Relaxed structures: Li3OBr

One point defect at a time was put into Li3OBr: O vacancy; Li interstitial. The perfect cell has 40 atoms. Its lattice was held, and the atoms relaxed.

A neutral O vacancy in Li3OBr (Pm-3m), 40-atom cell, relaxed in PBEsol (VASP):
{"group": "Pm-3m", "cell": {"a": 7.876}, "sites": [["Br", "8g", 0.2508, 0.2508, 0.2508], ["Li", "6e", 0, 0, 0.2615], ["Li", "6f", 0.2515, 0.5, 0.5], ["Li", "12h", 0, 0.2518, 0.5], ["O", "1b", 0.5, 0.5, 0.5], ["O", "3c", 0, 0.5, 0.5], ["O", "3d", 0, 0, 0.5]]}

A neutral Li interstitial in Li3OBr (Pm-3m), 40-atom cell, spin-polarized, relaxed in PBEsol (VASP):
41
Lattice="5.5689 3.2152 4.547 0 6.4304 -4.547 -5.5689 3.2152 4.547" pbc="T T T"
Br 0.037 6.32 -4.421
Br 0.037 3.292 -2.28
Li 1.358 5.568 -2.273
Br 2.677 7.845 -2.265
Li -0.045 7.971 -2.255
O -0.073 6.394 -1.105
Br 2.677 4.817 -0.124
Li -0.045 4.784 -0.001
Li -1.426 7.176 0.001
Li 1.332 7.189 0.02
Li 2.805 9.533 -0.029
Li -2.808 9.568 0.001
Br 0.012 9.648 0.012
Li -1.492 2.447 0.133
O -2.781 7.958 1.107
O 2.76 7.974 1.13
O -0.052 3.166 1.15
Li 3.461 3.569 1.721
Li -4.052 3.919 2.215
Li 2.805 6.363 2.213
Br 2.704 11.203 2.211
Li -1.427 3.96 2.274
Li 1.194 3.997 2.326
Li -2.808 6.379 2.256
Br 0.012 6.363 2.336
Li -1.402 8.769 2.253
Li 1.358 8.783 2.274
Li 4.119 8.799 2.296
Li -0.087 11.207 2.33
Li 4.82 4.354 2.83
O 2.932 4.659 3.262
O -2.802 4.754 3.396
O -0.043 9.592 3.418
Li -1.356 5.476 4.417
Li -4.21 5.567 4.546
Li 1.381 5.554 4.528
Br 2.704 7.918 4.535
Li -1.425 10.39 4.547
Li 1.384 10.377 4.528
Li -0.087 8.028 4.578
O -0.226 6.482 5.841
